Relaxed structures: Mg2Co2Si

In Mg2Co2Si, a fraction x of the Co atoms was replaced by Rh. Every composition used one cell of 10 atoms with 4 of these sites, and the atoms and the lattice relaxed.

Mg2Co2Si (P4/mbm), relaxed in r2SCAN:
{"group": "P4/mbm", "cell": {"a": 5.755, "c": 4.224}, "sites": [["Co", "4h", 0.1395, 0.3605, 0.5], ["Mg", "4g", 0.1707, 0.6707, 0], ["Si", "2b", 0, 0, 0.5]]}

Mg4Co3RhSi2 (Amm2), relaxed in PBEsol:
{"group": "Amm2", "cell": {"a": 4.233, "b": 8.291, "c": 8.215}, "sites": [["Co", "2b", 0.5, 0, 0.1508], ["Co", "4e", 0.5, 0.1395, 0.4977], ["Mg", "2a", 0, 0, 0.3308], ["Mg", "2a", 0, 0, 0.6657], ["Mg", "4d", 0, 0.1714, 0.003], ["Rh", "2b", 0.5, 0, 0.8591], ["Si", "4e", 0.5, 0.2456, 0.2461]]}

Mg2CoRhSi (Pmc21), relaxed in PBEsol:
{"group": "Pmc2_1", "cell": {"a": 4.254, "b": 5.93, "c": 5.892}, "sites": [["Co", "2b", 0.5, 0.4018, 0.853], ["Mg", "2a", 0, 0.0882, 0.8291], ["Mg", "2a", 0, 0.4217, 0.1679], ["Rh", "2b", 0.5, 0.1092, 0.1428], ["Si", "2b", 0.5, 0.26, 0.5072]]}

Mg4CoRh3Si2 (Amm2), relaxed in PBEsol:
{"group": "Amm2", "cell": {"a": 4.266, "b": 8.45, "c": 8.52}, "sites": [["Co", "2b", 0.5, 0, 0.3515], ["Mg", "2a", 0, 0, 0.17], ["Mg", "2a", 0, 0, 0.8337], ["Mg", "4d", 0, 0.1642, 0.4967], ["Rh", "2b", 0.5, 0, 0.6436], ["Rh", "4e", 0.5, 0.1519, 0.0009], ["Si", "4e", 0.5, 0.2441, 0.2531]]}

Mg2Rh2Si (P4/mbm), relaxed in PBEsol:
{"group": "P4/mbm", "cell": {"a": 6.074, "c": 4.283}, "sites": [["Mg", "4g", 0.1645, 0.6645, 0], ["Rh", "4h", 0.152, 0.348, 0.5], ["Si", "2b", 0, 0, 0.5]]}
